Relaxed structures: LiCO2

The amount of Si in LiCO2 was varied, by putting it in place of one C atom in cells of 64, 32 and 16 atoms. In each cell the atoms and the lattice relaxed.

Si substituting for C in LiCO2 (P21/c), 6.25% Si, relaxed in PBEsol (our DFT code):
64
Lattice="8.3629 4.5678 -0.3244 -8.4294 4.6828 0.3405 0.4095 4.6383 9.0764" pbc="T T T"
C 2.729 1.561 -0.104
C 2.589 6.324 -0.092
Si 1.467 2.989 -0.045
C 1.543 7.483 -0.05
C -1.696 6.399 0.076
C -2.722 7.581 0.12
O 3.029 5.923 1.016
O 1.23 7.911 1.09
O -1.075 1.313 1.158
O -2.887 3.29 1.248
O -1.267 5.99 1.184
O -3.026 8.019 1.259
O 1.16 3.484 1.393
O -5.267 5.849 1.351
Li 4.265 4.639 1.795
Li 0.073 9.229 1.91
Li -4.038 4.586 2.119
Li -0.056 4.739 2.067
Li 6.439 6.886 2.371
Li 2.177 6.925 2.542
Li -2.076 7.012 2.684
Li -6.185 7 2.904
O 5.245 5.609 3.221
O 3.484 3.594 3.295
O 3.46 8.187 3.292
O 1.018 10.232 3.33
O -0.805 8.28 3.384
O -0.864 3.703 3.542
O -3.175 5.676 3.536
O 0.936 5.725 3.451
C 4.929 5.183 4.362
C 3.874 8.621 4.397
C -0.419 8.709 4.502
C 0.637 9.864 4.471
C -0.378 4.083 4.636
C 0.674 5.241 4.581
C -3.473 5.239 4.676
C -4.516 8.68 4.747
O 3.559 8.204 5.541
O -0.792 8.309 5.632
O 1.016 10.324 5.577
O 1.171 5.587 5.683
O -0.647 3.633 5.779
O -3.043 5.651 5.784
O -3.088 10.289 5.812
O -4.816 8.231 5.883
Li 6.501 6.934 6.246
Li 2.375 6.923 6.359
Li -1.794 6.925 6.544
Li -6.04 6.957 6.718
Li 4.48 9.246 6.966
Li 0.139 9.338 7.038
Li 0.352 4.581 7.176
Li -3.827 9.2 7.298
O 1.382 8.069 7.627
O 5.68 7.943 7.748
O 3.437 5.779 7.823
O 3.302 10.52 7.845
O 1.513 12.521 7.919
O -0.827 5.904 7.991
O -0.985 10.602 8.012
O -2.612 7.905 8.074
C -1.134 6.338 9.131
C -2.176 7.499 9.182

Si substituting for C in LiCO2 (P21/c), 25% Si, relaxed in PBEsol (our DFT code) (doubtful):
16
Lattice="3.7375 -0.1334 -0.1238 -0.156 4.9794 0.2186 0.4764 0.3982 9.4001" pbc="T T T"
Si 1.076 2.887 0.264
O 3.594 1.562 0.591
O 1.391 3.807 1.519
Li 0.059 4.998 2.232
Li 1.568 2.992 3.192
O 1.044 1.19 3.548
O 3.294 3.74 3.726
C 0.66 0.822 4.693
C 3.407 4.36 4.823
O 0.86 1.393 5.792
O 2.896 4.035 5.917
Li 1.772 2.748 6.83
Li 3.75 5.048 7.411
O 2.879 1.431 8.164
O 1.09 3.856 8.26
C 2.969 2.064 9.216

Si substituting for C in LiCO2 (P21/c), 25% Si, relaxed in PBEsol+D3(BJ) (Quantum ESPRESSO):
16
Lattice="3.5366 -0.1771 -0.1377 -0.2032 5.0011 0.2983 0.4128 0.5488 9.2864" pbc="T T T"
Si 1.122 3.05 0.31
O -0.023 1.785 0.758
O 1.48 3.956 1.564
Li -0.072 5.006 2.241
Li 1.419 3.001 3.216
O 1.01 1.173 3.503
O 3.188 3.614 3.742
C 0.582 0.813 4.636
C 3.176 4.282 4.817
O 0.664 1.421 5.731
O 2.591 3.964 5.877
Li 1.393 2.811 6.822
Li 3.144 5.103 7.394
O 2.705 1.667 8.075
O 1 4.188 8.22
C 2.853 2.327 9.106

Si substituting for C in LiCO2 (P21/c), 25% Si, relaxed in r2SCAN (our DFT code):
16
Lattice="3.7271 -0.1257 -0.1338 -0.1464 4.9466 0.2361 0.4512 0.4297 9.3781" pbc="T T T"
Si 1.065 2.869 0.275
O 3.586 1.562 0.593
O 1.397 3.787 1.516
Li 0.068 4.975 2.241
Li 1.563 2.998 3.204
O 1.079 1.178 3.544
O 3.314 3.713 3.729
C 0.66 0.834 4.679
C 3.397 4.35 4.814
O 0.832 1.419 5.77
O 2.852 4.048 5.893
Li 1.747 2.761 6.823
Li 3.708 5.055 7.39
O 2.849 1.454 8.152
O 1.061 3.866 8.255
C 2.929 2.083 9.201

Si substituting for C in LiCO2 (P21/c), 25% Si, relaxed in HSE06 (our DFT code):
16
Lattice="3.8585 -0.0997 -0.0919 -0.1164 4.9204 0.2173 0.5765 0.3967 9.4298" pbc="T T T"
Si 1.043 2.776 0.268
O 3.636 1.556 0.62
O 1.346 3.682 1.521
Li 0.22 4.982 2.295
Li 1.853 2.917 3.116
O 1.115 1.236 3.591
O 3.337 3.9 3.758
C 0.736 0.864 4.725
C 3.566 4.426 4.871
O 1 1.386 5.822
O 3.136 4.053 5.973
Li 1.972 2.745 6.844
Li 4.064 5.003 7.462
O 3.073 1.39 8.223
O 1.227 3.747 8.289
C 3.108 1.996 9.28

Si substituting for C in LiCO2 (P21/c), 25% Si, relaxed in r2SCAN0 (our DFT code):
16
Lattice="3.7301 -0.1175 -0.1324 -0.1371 4.9012 0.2394 0.4546 0.4352 9.3336" pbc="T T T"
Si 1.053 2.826 0.275
O 3.58 1.544 0.586
O 1.38 3.739 1.507
Li 0.108 4.942 2.248
Li 1.594 2.978 3.184
O 1.094 1.177 3.539
O 3.318 3.714 3.715
C 0.667 0.843 4.662
C 3.404 4.337 4.795
O 0.838 1.419 5.745
O 2.861 4.04 5.863
Li 1.766 2.748 6.79
Li 3.733 5.022 7.357
O 2.856 1.441 8.12
O 1.063 3.823 8.216
C 2.932 2.06 9.162

Si substituting for C in LiCO2 (P21/c), 25% Si, relaxed in LDA (SIESTA) (doubtful: it relaxed to a cell whose proportions differ from the given one's by over 8%):
16
Lattice="3.4052 -0.1686 -0.1263 -0.1835 5.0031 0.3618 0.4277 0.6747 9.2102" pbc="T T T"
Si 1.123 3.144 0.35
O 0.028 1.83 0.79
O 1.531 4.014 1.61
Li -0.022 5.058 2.288
Li 1.441 2.98 3.224
O 1.065 1.16 3.466
O 3.158 3.604 3.785
C 0.601 0.821 4.601
C 3.103 4.285 4.857
O 0.637 1.458 5.689
O 2.496 3.96 5.913
Li 1.169 2.897 6.829
Li 2.847 5.229 7.391
O 2.659 1.855 8.005
O 0.959 4.423 8.216
C 2.811 2.528 9.039
